Relaxed structures: CaCuAl

Films of CaCuAl with (100) faces were cut to different thicknesses. Each has the bulk's composition, and bare surfaces. Indices refer to the conventional cell of the ordered crystal (I4/mmm). The in-plane lattice was held at the bulk's, and all atoms relaxed.

CaCuAl (I4/mmm), relaxed in PBEsol:
{"group": "I4/mmm", "cell": {"a": 4.301, "c": 13.644}, "sites": [["Al", "4e", 0, 0, 0.4033], ["Ca", "4e", 0, 0, 0.1593], ["Cu", "4c", 0, 0.5, 0]]}

The (100) surface of CaCuAl (I4/mmm), 4.3 Å film, relaxed in PBEsol:
12
Lattice="4.3008 0 0 0 13.6455 0 0 0 15.1504" pbc="T T F"
Al 2.15 1.398 6.442
Al 2.15 12.247 6.442
Ca 2.15 4.629 6.566
Ca 2.15 9.017 6.566
Cu 0 0 6.691
Cu 0 6.823 6.809
Cu 2.15 0 8.341
Cu 2.15 6.823 8.459
Ca 0 2.194 8.584
Ca 0 11.451 8.584
Al 0 5.424 8.708
Al 0 8.221 8.708

The (100) surface of CaCuAl (I4/mmm), 6.5 Å film, relaxed in PBEsol:
18
Lattice="4.3008 0 0 0 13.6455 0 0 0 17.3008" pbc="T T F"
Ca 2.15 4.705 6.458
Ca 2.15 8.94 6.458
Al 2.15 1.342 6.55
Al 2.15 12.304 6.55
Cu 0 0 6.719
Cu 0 6.823 6.75
Cu 2.15 0 8.65
Ca 0 2.233 8.65
Al 0 5.389 8.65
Cu 2.15 6.823 8.65
Al 0 8.256 8.65
Ca 0 11.412 8.65
Cu 0 0 10.582
Cu 0 6.823 10.551
Al 2.15 1.342 10.75
Ca 2.15 4.705 10.842
Ca 2.15 8.94 10.842
Al 2.15 12.304 10.75

The (100) surface of CaCuAl (I4/mmm), 8.6 Å film, relaxed in PBEsol:
24
Lattice="4.3008 0 0 0 13.6455 0 0 0 19.4512" pbc="T T F"
Al 2.15 1.315 6.502
Ca 2.15 4.718 6.5
Ca 2.15 8.927 6.5
Al 2.15 12.331 6.502
Cu 0 0 6.727
Cu 0 6.823 6.772
Ca 0 2.231 8.604
Ca 0 11.415 8.604
Cu 2.15 0 8.695
Al 0 5.431 8.719
Cu 2.15 6.823 8.723
Al 0 8.214 8.719
Cu 0 0 10.728
Al 2.15 1.391 10.732
Al 2.15 12.254 10.732
Ca 2.15 4.592 10.848
Cu 0 6.823 10.756
Ca 2.15 9.053 10.848
Cu 2.15 0 12.679
Cu 2.15 6.823 12.724
Al 0 5.508 12.95
Al 0 8.138 12.95
Ca 0 2.105 12.951
Ca 0 11.541 12.951
